Relaxed structures: NaNiO2

In NaNiO2, every Ni atom was replaced by Mn, Co or Au. Each began in the structure of NaNiO2, and the atoms and the lattice relaxed within its symmetry.

NaCoO2 (C2/m), spin-polarized, relaxed in PBE (VASP):
{"group": "C2/m", "cell": {"a": 5.667, "b": 2.842, "c": 5.739, "beta": 113.75}, "sites": [["Co", "2a", 0, 0, 0], ["Na", "2d", 0, 0.5, 0.5], ["O", "4i", 0.1976, 0.5, 0.2003]]}
